La10Ag8ZnCu (I4/mmm)

La10Ag8ZnCu was modelled from La5Ag4Cu (P4/mmm) by replacing 50% of the Cu by Zn in an ordered pattern.

r2SCAN: meta-GGA DFT (our DFT code), gave the structure
HSE06: hybrid DFT (our DFT code), at the r2SCAN geometry
PBEsol: plane-wave DFT (our DFT code), relaxed for itself
MACE-MPA-0: machine-learned potential, relaxed for itself

Computing times, on virtual CPUs of a shared AMD EPYC server
Method | k-points | One run
r2SCAN (our DFT code) | 6×6×6 | 2.4 min on 2 CPUs
r2SCAN (VASP) | 6×6×6 | not given
PBEsol (our DFT code) | 6×6×6 | 2 min on 2 CPUs
r2SCAN+D3(BJ) (our DFT code) | 6×6×6 | 1.7 min on 2 CPUs
HSE06 (our DFT code) | 6×6×6 | 2.9 min on 16 CPUs
MACE-MPA-0 | n/a | under 1 s on 1 CPU
One run is the wall time to compute the 20-atom cell from scratch, at fixed geometry with those k-points, plus any analysis of its bands, orbitals and charges, which differs between methods.

HSE06 tends to make a metal's bands too wide and its moments too large, so a GGA is often nearer to measurement. The density of states is a broadened average over interpolated bands, and can be 20% or more from the value at the Fermi level itself. The k-mesh alone can make changes of about 3% in the density of states, so its trend here is hardly resolved.

The crystal is tetragonal (I4/mmm). Its primitive cell in extended XYZ format, in Å:
20
Lattice="-3.7927 3.7927 0 -3.7927 -3.7927 0 3.7927 0 18.9644" pbc="T T T"
Zn -1.896 -1.896 9.482
Cu -1.896 1.896 9.482
Ag -1.896 -1.896 1.913
Ag -1.896 1.896 1.913
Ag -1.896 -1.896 17.052
Ag -1.896 1.896 17.052
Ag -1.896 -1.896 5.778
Ag -1.896 1.896 5.753
Ag -1.896 -1.896 13.186
Ag -1.896 1.896 13.212
La 0 0 0
La -3.793 0 0
La 0 0 3.839
La -3.793 0 3.839
La 0 0 15.125
La -3.793 0 15.125
La 0 0 7.718
La -3.793 0 7.718
La 0 0 11.247
La -3.793 0 11.247

Property | Method and value
Formation energy (eV/atom) | r2SCAN gives −0.253, PBEsol gives −0.212, MACE-MPA-0 gives −0.267
Volume per atom (Å³) | r2SCAN gives 27.28, PBEsol gives 25.94, MACE-MPA-0 gives 27.63
Bulk modulus (GPa) | MACE-MPA-0 gives 47
Density of states within 0.4 eV of E_F (states/eV per atom) | r2SCAN gives 0.97, HSE06 gives 0.78, PBEsol gives 1.06

It has no band gap in r2SCAN. It has none in HSE06 either.

At 0 K, PBEsol finds a vibration that is very soft or unstable.